Crystal record: CeTeF (P63/mmc)

This crystal was built from LaSF (P63/mmc) by replacing La by Ce, then replacing S by Te.

Method
The geometry is from PBEsol (GPAW, 800 eV cutoff) under symmetry constraints. Single-point runs followed with PBEsol+SOC (VASP). Values from the machine-learned potential SevenNet-l3i5 and r2SCAN (VASP) follow a separate relaxation.

Computing times, on virtual CPUs of a shared Intel Xeon server
Method | k-points | One run
PBEsol (GPAW) | 10×10×5 | 3.8 min on 8 CPUs
PBEsol+SOC (VASP) | 10×10×5 | not given
r2SCAN (VASP) | 10×10×5 | not given
TM (VASP) | 10×10×5 | not given
SevenNet-l3i5 | n/a | under 1 s on 1 CPU
One run is the wall time to compute the 6-atom cell from scratch, at fixed geometry with those k-points, plus any analysis of its bands, orbitals and charges, which differs between methods.

The density of states is a broadened average over interpolated bands, and can be 20% or more from the value at the Fermi level itself. The spins were started parallel, and another order may lie lower.

Structure
data_CeTeF
_symmetry_space_group_name_H-M 'P63/mmc'
_symmetry_Int_Tables_number 194
_cell_length_a 4.164
_cell_length_b 4.164
_cell_length_c 8.854
_cell_angle_alpha 90
_cell_angle_beta 90
_cell_angle_gamma 120
loop_
_atom_site_label
_atom_site_fract_x
_atom_site_fract_y
_atom_site_fract_z
F1 0.6667 0.3333 0.25
Te1 0 0 0
Ce1 0.3333 0.6667 0.25

Stability
At 0 K, SevenNet-l3i5 finds no imaginary vibration in a supercell of 24 atoms.

Properties
Property | Method and value
Formation energy (eV/atom) | PBEsol gives −2.478, SevenNet-l3i5 gives −2.545, r2SCAN gives −2.872
Spin moment per atom (μB) | PBEsol gives 0.33, PBEsol+SOC gives 0.31, r2SCAN gives 0.33
Volume per atom (Å³) | PBEsol gives 22.16, SevenNet-l3i5 gives 22.68, r2SCAN gives 23.39
Bulk modulus (GPa) | SevenNet-l3i5 gives 51
Density of states at E_F (states/eV per atom) | PBEsol gives 3.85, PBEsol+SOC gives 2.78, r2SCAN gives 1.83

It has no band gap in PBEsol, and the states at the Fermi level are mainly Ce f. In VASP, PBEsol gives a density of states at E_F of 2.78 states/eV per atom. The hybrid HSE06 in the program VASP has no result, as it failed a test of convergence.